Relaxed structures: AgSCO3F3

Sheets with different numbers of (0001) layers were taken from layered AgSCO3F3, stacked as in the bulk. Each sheet stands free in vacuum, and its atoms and in-plane lattice relaxed.

AgSCO3F3 (R-3), relaxed in r2SCAN+D3(BJ) (VASP):
{"group": "R-3", "cell": {"a": 5.149, "c": 32.546}, "sites": [["Ag", "6c", 0, 0, 0.1655], ["C", "6c", 0, 0, 0.3833], ["F", "18f", 0.0275, 0.2578, 0.6305], ["O", "18f", 0.0069, 0.2771, 0.451], ["S", "6c", 0, 0, 0.4399]]}

AgSCO3F3 (R-3), relaxed in rev-vdW-DF2 (VASP):
{"group": "R-3", "cell": {"a": 5.177, "c": 32.999}, "sites": [["Ag", "6c", 0, 0, 0.1655], ["C", "6c", 0, 0, 0.3839], ["F", "18f", 0.0255, 0.2574, 0.6296], ["O", "18f", 0.006, 0.2781, 0.4514], ["S", "6c", 0, 0, 0.4405]]}

A sheet of AgSCO3F3 (R-3), 1 layer, relaxed in r2SCAN+D3(BJ) (VASP):
18
Lattice="5.1272 0 0 -2.5636 4.4403 0 0 0 21.5558" pbc="T T F"
F 0.631 1.867 6.505
F -1.262 2.96 6.505
F 0.631 4.053 6.505
C 0 2.96 6.955
S 0 2.96 8.802
O -0.705 1.74 9.163
O 1.409 2.96 9.163
O -0.705 4.18 9.163
Ag 0 0 10.778
Ag 2.564 1.48 10.778
O 0.705 1.74 12.393
O -1.409 2.96 12.393
O 0.705 4.18 12.393
S 0 2.96 12.754
C 0 2.96 14.6
F -0.631 1.867 15.051
F 1.262 2.96 15.051
F -0.631 4.053 15.051

A sheet of AgSCO3F3 (R-3), 1 layer, relaxed in rev-vdW-DF2 (VASP):
18
Lattice="5.1595 0 0 -2.5797 4.4683 0 0 0 21.5558" pbc="T T F"
F 0.635 1.878 6.477
F -1.271 2.979 6.477
F 0.635 4.079 6.477
C 0 2.979 6.927
S 0 2.979 8.796
O -0.712 1.746 9.158
O 1.424 2.979 9.158
O -0.712 4.212 9.158
Ag 0 0 10.778
Ag 2.58 1.489 10.778
O 0.712 1.746 12.397
O -1.424 2.979 12.397
O 0.712 4.212 12.397
S 0 2.979 12.76
C 0 2.979 14.628
F -0.635 1.878 15.078
F 1.271 2.979 15.078
F -0.635 4.079 15.078

A sheet of AgSCO3F3 (R-3), 2 layers, relaxed in r2SCAN+D3(BJ) (VASP):
36
Lattice="5.1185 0 0 -2.5593 4.4328 0 0 0 32.5586" pbc="T T F"
F 0.636 1.865 6.479
F -1.262 2.949 6.479
F 0.626 4.051 6.479
C 0 2.955 6.93
S 0 2.955 8.777
O -0.708 1.737 9.138
O 1.409 2.951 9.138
O -0.701 4.177 9.138
Ag 0 0 10.751
Ag 2.559 1.478 10.768
O 0.697 1.73 12.38
O -1.409 2.964 12.38
O 0.712 4.171 12.38
S 0 2.955 12.741
C 0 2.955 14.588
F -0.697 1.903 15.036
F 1.26 2.877 15.036
F -0.563 4.085 15.036
F 3.859 0.078 17.522
F 0.697 1.052 17.522
F 3.122 3.303 17.522
C 0 0 17.971
S 0 0 19.817
O -0.697 1.225 20.179
O 1.847 3.217 20.179
O -1.15 4.424 20.179
Ag 2.559 1.478 21.791
Ag 0 2.955 21.808
O 3.71 0.004 23.42
O 0.708 1.218 23.42
O 3.26 3.211 23.42
S 0 0 23.782
C 0 0 25.629
F 1.262 0.006 26.079
F 4.483 1.09 26.079
F 1.933 3.337 26.079

A sheet of AgSCO3F3 (R-3), 2 layers, relaxed in rev-vdW-DF2 (VASP):
36
Lattice="5.1562 0 0 -2.5781 4.4654 0 0 0 32.5586" pbc="T T F"
F 0.627 1.872 6.416
F -1.271 2.986 6.416
F 0.643 4.073 6.416
C 0 2.977 6.865
S 0 2.977 8.734
O -0.719 1.748 9.096
O 1.424 2.969 9.096
O -0.705 4.214 9.096
Ag 0 0 10.703
Ag 2.578 1.488 10.732
O 0.701 1.737 12.338
O -1.424 2.99 12.338
O 0.723 4.204 12.338
S 0 2.977 12.7
C 0 2.977 14.568
F -0.713 1.925 15.016
F 1.268 2.885 15.016
F -0.555 4.121 15.016
F 3.888 0.092 17.543
F 0.713 1.052 17.543
F 3.133 3.321 17.543
C 0 0 17.991
S 0 0 19.858
O -0.701 1.24 20.22
O 1.855 3.239 20.22
O -1.154 4.452 20.22
Ag 2.578 1.488 21.826
Ag 0 2.977 21.856
O 3.732 0.008 23.462
O 0.719 1.229 23.462
O 3.283 3.228 23.462
S 0 0 23.825
C 0 0 25.693
F -0.627 1.105 26.143
F 1.935 3.37 26.143
F -1.308 4.456 26.143
